Relaxed structures: Cs2PtI6

The amount of Te in Cs2PtI6 was varied, by putting it in place of one I atom in cells of 36 and 9 atoms. In each cell the atoms and the lattice relaxed.

Te substituting for I in Cs2PtI6 (Fm-3m), 4.17% Te, relaxed in r2SCAN (our DFT code):
{"group": "P4mm", "cell": {"a": 11.608, "c": 11.411}, "sites": [["Cs", "4d", 0.2472, 0.2472, 0.2508], ["Cs", "4d", 0.2523, 0.2523, 0.7501], ["I", "1a", 0, 0, 0.2349], ["I", "1a", 0, 0, 0.7616], ["I", "1b", 0.5, 0.5, 0.7595], ["I", "2c", 0, 0.5, 0.2618], ["I", "2c", 0, 0.5, 0.735], ["I", "4e", 0, 0.2327, 0.9979], ["I", "4e", 0, 0.2674, 0.4997], ["I", "4f", 0.2332, 0.5, 0.4965], ["I", "4f", 0.2682, 0.5, 0.0083], ["Pt", "1a", 0, 0, 0.998], ["Pt", "1b", 0.5, 0.5, 0.0053], ["Pt", "2c", 0, 0.5, 0.4981], ["Te", "1b", 0.5, 0.5, 0.2378]]}

Te substituting for I in Cs2PtI6 (Fm-3m), 4.17% Te, relaxed in PBEsol (our DFT code):
{"group": "P4mm", "cell": {"a": 11.354, "c": 11.0}, "sites": [["Cs", "4d", 0.2454, 0.2454, 0.2508], ["Cs", "4d", 0.2521, 0.2521, 0.7498], ["I", "1a", 0, 0, 0.2408], ["I", "1a", 0, 0, 0.7535], ["I", "1b", 0.5, 0.5, 0.7585], ["I", "2c", 0, 0.5, 0.2541], ["I", "2c", 0, 0.5, 0.74], ["I", "4e", 0, 0.2357, 0.9967], ["I", "4e", 0, 0.2639, 0.4998], ["I", "4f", 0.2368, 0.5, 0.4924], ["I", "4f", 0.2653, 0.5, 0.013], ["Pt", "1a", 0, 0, 0.9969], ["Pt", "1b", 0.5, 0.5, 0.0091], ["Pt", "2c", 0, 0.5, 0.4968], ["Te", "1b", 0.5, 0.5, 0.2501]]}

Te substituting for I in Cs2PtI6 (Fm-3m), 16.7% Te, spin-polarized, relaxed in r2SCAN (our DFT code):
9
Lattice="4.1389 6.9152 0.1793 8.2778 0 0 4.1389 2.1361 -6.5795" pbc="T T T"
Pt 8.278 9.036 -6.389
I 6.046 3.264 -5.042
I 10.51 3.264 -5.042
I 8.278 6.764 -4.783
Cs 12.417 6.813 -4.817
Cs 4.139 2.287 -1.617
Te 8.278 2.144 -1.516
I 6.046 5.842 -1.397
I 10.51 5.842 -1.397

Te substituting for I in Cs2PtI6 (Fm-3m), 16.7% Te, spin-polarized, relaxed in PBEsol (our DFT code) (doubtful):
9
Lattice="4.0933 6.5531 0.3795 8.1866 0 0 4.0933 1.8266 -6.3048" pbc="T T T"
Pt 8.187 8.353 -5.907
I 5.985 2.946 -4.78
I 10.388 2.946 -4.78
Cs 12.28 6.313 -4.464
I 8.187 6.108 -4.319
Cs 4.093 2.123 -1.501
Te 8.187 2.131 -1.507
I 5.985 5.489 -1.185
I 10.388 5.489 -1.185

Te substituting for I in Cs2PtI6 (Fm-3m), 16.7% Te, spin-polarized, relaxed in LDA (GPAW) (doubtful):
9
Lattice="4.0327 6.379 0.4285 8.0655 0 0 4.0327 1.7224 -6.157" pbc="T T T"
Pt 8.065 8.088 -5.719
I 5.923 2.835 -4.629
I 10.208 2.835 -4.629
Cs 12.098 6.099 -4.313
I 8.065 5.858 -4.142
Te 8.065 2.124 -1.502
Cs 4.033 2.049 -1.449
I 5.923 5.309 -1.13
I 10.208 5.309 -1.13
